Computed properties of Cu2Ga2SO3 (Cm)

Cu2Ga2SO3 was modelled from CuInO2 (R-3m) by replacing 25% of the O by S in an ordered pattern, then replacing In by Ga.

Method
Structure relaxed by r2SCAN in our DFT code. Also run on that structure: G0W0@HSE06 (VASP). Relaxed separately: PBEsol (our DFT code).

Computing times, on virtual CPUs of a shared AMD EPYC server
Method | k-points | One run
r2SCAN (our DFT code) | 11×6×11 | 3.4 min on 1 CPU
PBEsol (our DFT code) | 11×6×11 | 2.2 min on 1 CPU
r2SCAN (our DFT code, second run) | 11×6×11 | 1.7 min on 1 CPU
HSE06 (VASP) | 5×3×5 | not given
LC-ωPBE (VASP) | 5×3×5 | not given
G0W0@HSE06 (VASP) | 4×2×4 | not given
One run is the wall time to compute the 8-atom cell from scratch, at fixed geometry with those k-points, plus any analysis of its bands, orbitals and charges, which differs between methods. Semilocal runs correct the energies, forces and stresses of HSE06 (VASP) and LC-ωPBE (VASP) for a coarse k-mesh, and a single run's time leaves them out.

The G0W0@HSE06 gap is rough, as its basis and k-mesh aren't fully converged. The formation energy's elemental references include the S8 molecule.

Structure
The crystal is monoclinic (Cm). Its primitive cell in fractional coordinates:
a, b, c = 3.144, 5.319, 6.058 Å; α, β, γ = 88.63°, 74.96°, 90°
S 0.8692 0.1266 0.2617
O 0.3272 0.5914 0.3456
O 0.6502 0.4317 0.6997
O 0.1703 0.9228 0.6593
Cu 0.0125 0.895 0.975
Cu 0.4874 0.5038 0.0253
Ga 0.2315 0.2743 0.5371
Ga 0.7518 0.7545 0.4963

Properties
Property | r2SCAN | G0W0@HSE06 | PBEsol
Band gap (eV) | 0.54 | 1.99 | 0.00
Formation energy (eV/atom) | −1.110 | n/a | −1.009
Volume per atom (Å³) | 12.22 | n/a | 12.02
Bulk modulus (GPa) | n/a | n/a | 107

In r2SCAN the valence edge is mainly S p. LC-ωPBE typically makes a semiconductor's gap 4.5 eV too wide. The hybrid LC-ωPBE in the program VASP disagrees on the band gap, giving 6.54 eV. GAM in the program VASP has no result, as it relaxes the parent to another structure. OptPBE-vdW in the program VASP has no result, as it relaxes the crystal to another structure.

Stability
At 0 K, r2SCAN finds no imaginary vibration at the zone centre, though the machine-learned potential SevenNet-0 finds it unstable, with imaginary vibration in a supercell of 32 atoms (down to 35i cm⁻¹).